Relaxed structures: Co4GeSi3

One point defect at a time was put into Co4GeSi3: Co vacancy (next to 6 Co, 1 Ge and 6 Si); Ge vacancy. The perfect cell has 32 atoms. Its lattice was held, and the atoms relaxed.

A neutral Ge vacancy in Co4GeSi3 (R3), 32-atom cell, spin-polarized, relaxed in PBE (VASP):
{"group": "R3", "cell": {"a": 12.645, "c": 7.803}, "sites": [["Co", "3a", 0, 0, 0.6454], ["Co", "9b", 0.0009, 0.4981, 0.6451], ["Co", "9b", 0.0411, 0.7004, 0.4529], ["Co", "9b", 0.0465, 0.205, 0.4537], ["Co", "9b", 0.1297, 0.0114, 0.1178], ["Co", "9b", 0.1601, 0.4551, 0.4475], ["Ge", "9b", 0.166, 0.8315, 0.6758], ["Si", "9b", 0.023, 0.8891, 0.8877], ["Si", "9b", 0.0232, 0.3898, 0.8867], ["Si", "9b", 0.0303, 0.8173, 0.2272], ["Si", "9b", 0.1905, 0.1397, 0.5426]]}
